Computed properties of ScInGaNiO6 (R3)

This crystal was built from ScIn2CrO6 (R3) by replacing 50% of the In by Ga in an ordered pattern, then replacing Cr by Ni.

Structure relaxed by r2SCAN in our DFT code. Relaxed separately: PBEsol (our DFT code).

Computing times, on virtual CPUs of a shared AMD EPYC server
Method | k-points | One run
r2SCAN (our DFT code) | 8×8×8 | 3.5 min on 1 CPU
r2SCAN (VASP) | 8×8×8 | not given
PBEsol (our DFT code) | 8×8×8 | 2.2 min on 1 CPU
r2SCAN+rVV10 (our DFT code) | 8×8×8 | 2.5 min on 1 CPU
mBEEF (VASP) | 8×8×8 | not given
HSE06 (VASP) | 4×4×4 | not given
One run is the wall time to compute the 10-atom cell from scratch, at fixed geometry with those k-points, plus any analysis of its bands, orbitals and charges, which differs between methods.

r2SCAN tends to overstate a metal's moments. The density of states is a broadened average over interpolated bands, and can be 20% or more from the value at the Fermi level itself. Bulk ScInGaNiO6 was computed with parallel spins. At its relaxed geometry under PBEsol, the lower of two antiparallel starts ends about 20 meV per magnetic atom higher, and no other order was tried. That test may not hold for r2SCAN, which finds much larger moments.

The crystal is trigonal (R3). Its primitive cell in JSON:
{"lattice_angstrom": [[2.5778, 1.4883, 4.6604], [-2.5778, 1.4883, 4.6604], [0.0, -2.9765, 4.6604]], "species": ["O", "O", "O", "O", "O", "O", "Sc", "Ni", "Ga", "In"], "fractional": [[0.8588, 0.6127, 0.206], [0.6127, 0.206, 0.8588], [0.206, 0.8588, 0.6127], [0.6999, 0.0928, 0.4126], [0.0928, 0.4126, 0.6999], [0.4126, 0.6999, 0.0928], [0.0042, 0.0042, 0.0042], [0.4898, 0.4898, 0.4898], [0.7961, 0.7961, 0.7961], [0.281, 0.281, 0.281]]}

At 0 K, the machine-learned potential PET-OMat-S finds it unstable against strain.

Method | Formation energy (eV/atom) | Spin moment per atom (μB) | Volume per atom (Å³) | Density of states at E_F (states/eV per atom)
r2SCAN | −2.108 | 0.10 | 10.73 | 0.44
PBEsol | −1.901 | 0.10 | 10.66 | 0.45

It has no band gap in r2SCAN, and the states at the Fermi level are mainly O p and Ni d. The hybrid HSE06 in our DFT code has no result, as its electronic state failed the program's own checks. PBEsol+DMFT in the program w2dynamics has no result, as its self-consistent loop didn't settle.